Relaxed structures: CuGaO2

In CuGaO2, a fraction x of the O atoms was replaced by S. Every composition used one cell of 12 atoms with 6 of these sites, and the atoms and the lattice relaxed.

CuGaO2 (R-3m), relaxed in PBEsol (Quantum ESPRESSO):
{"group": "R-3m", "cell": {"a": 2.969, "c": 17.133}, "sites": [["Cu", "3a", 0, 0, 0], ["Ga", "3b", 0, 0, 0.5], ["O", "6c", 0, 0, 0.1075]]}

CuGaS2 (C2/m), relaxed in PBEsol (Quantum ESPRESSO):
{"group": "C2/m", "cell": {"a": 6.196, "b": 3.573, "c": 7.123, "beta": 106.59}, "sites": [["Cu", "2a", 0, 0, 0], ["Ga", "2d", 0, 0.5, 0.5], ["S", "4i", 0.1041, 0, 0.3092]]}
